Crystal record: TiIrCuGa (F-43m)

The starting structure is a calculated one from the Open Quantum Materials Database.

How was it computed?
We optimised the atoms and lattice with plane-wave r2SCAN in our DFT code, keeping the symmetry. For comparison we relaxed it with PBEsol (our DFT code).

Computing times, on virtual CPUs of a shared AMD EPYC server
Method | k-points | One run
r2SCAN (our DFT code) | 11×11×11 | 30 s on 1 CPU
r2SCAN (VASP) | 11×11×11 | not given
PBEsol (our DFT code) | 11×11×11 | 20 s on 1 CPU
r2SCAN (GPAW) | 11×11×11 | not given
MS0 (VASP) | 11×11×11 | not given
HSE06 (our DFT code) | 9×9×9 | 34 s on 4 CPUs
RPA@r2SCAN (VASP) | n/a | not given
PBEsol+DMFT (w2dynamics) | 18×18×18 | not given
One run is the wall time to compute the 4-atom cell from scratch, at fixed geometry with those k-points, plus any analysis of its bands, orbitals and charges, which differs between methods. The RPA's time for a cell covers about twenty starts of its program, on the primitive cell and several k-meshes, which count as one run. DMFT's k-points and times are for primitive cells, which can have fewer atoms, and one run covers its bands and all the iterations of its loop.

The plasma energy is the unscreened one, from the bands' slopes on the Fermi surface, which was sampled on a fine grid of its own, and not on the k-mesh. It is not the plasmon's energy, which is shifted by transitions between bands. Among metals that have been measured, Drude fits to optical data mostly come within 10% of such values for simple and noble metals. They are up to about 40% lower for transition metals and their compounds, and lower still for strongly correlated ones. Spin-orbit coupling can matter with Ir: in tests on metals with 5d elements, it lowered the plasma energy by 5% typically and 17% at most. The product ρλ of resistivity and mean free path follows from the Fermi surface alone, which was sampled on a fine grid of its own, and not on the k-mesh. It assumes one mean free path λ for all electrons, and gives neither ρ nor λ by itself. The smaller it is, the less resistivity a thin film's or wire's surfaces add. As a guide to real films it is rough: among metals that have been measured, fits to resistivity against thickness match it for some, and are larger for most, at times tenfold. Spin-orbit coupling can matter with Ir: in tests on W and Pt, it raised ρλ by 10 to 25%.

What does the calculation predict?
Method | Formation energy (eV/atom) | Volume per atom (Å³) | Drude plasma energy (mean over directions), in eV | Resistivity times mean free path, ρλ (mean over directions), in 10⁻¹⁶ Ω m²
r2SCAN | −0.563 | 13.96 | 4.02 | 10.6
PBEsol | −0.511 | 13.78 | 3.91 | 10.5

It has no band gap in r2SCAN. It has none in HSE06 either. Dynamical mean-field theory (PBEsol+DMFT in w2dynamics; U = 3.7 eV and J = 0.57 eV on Ti d) describes the paramagnet at 600 K. Such results depend on U and J. The paramagnet is a Fermi liquid. It has a mass enhancement of 1.1 and no large unscreened d moment.

What is known of its stability?
At 0 K, PBEsol finds an imaginary vibration in a supercell of 256 atoms, which may only come from too few k-points. The RPA's numerical error is about 5 meV per atom in a crystal with a clear gap and 15 in one without, or at times three times that, so it doesn't resolve smaller differences. In RPA@r2SCAN (VASP), at the r2SCAN geometry, this crystal's formation energy from the elements is −0.530 eV/atom.

Where are the atoms?
The crystal is cubic (F-43m). Its primitive cell in extended XYZ format, in Å:
4
Lattice="0 3.0336 3.0336 3.0336 0 3.0336 3.0336 3.0336 0" pbc="T T T"
Ti 0 0 0
Cu 1.517 1.517 1.517
Ga 3.034 3.034 3.034
Ir 4.55 4.55 4.55